Relaxed structures: ScTaP2

The Sc and Ta atoms of ScTaP2 were arranged in different patterns on the sites that they share. All patterns used one cell of 16 atoms with 8 of these sites, and the atoms and the lattice relaxed.

ScTaP2 (P-6m2), P-6m2 order with 30% unlike pairs, relaxed in PBEsol (VASP):
{"group": "P-6m2", "cell": {"a": 3.529, "c": 12.393}, "sites": [["P", "1b", 0, 0, 0.5], ["P", "1c", "1/3", "2/3", 0], ["P", "2i", "2/3", "1/3", 0.2569], ["Sc", "2g", 0, 0, 0.1331], ["Ta", "2h", "1/3", "2/3", 0.3719]]}
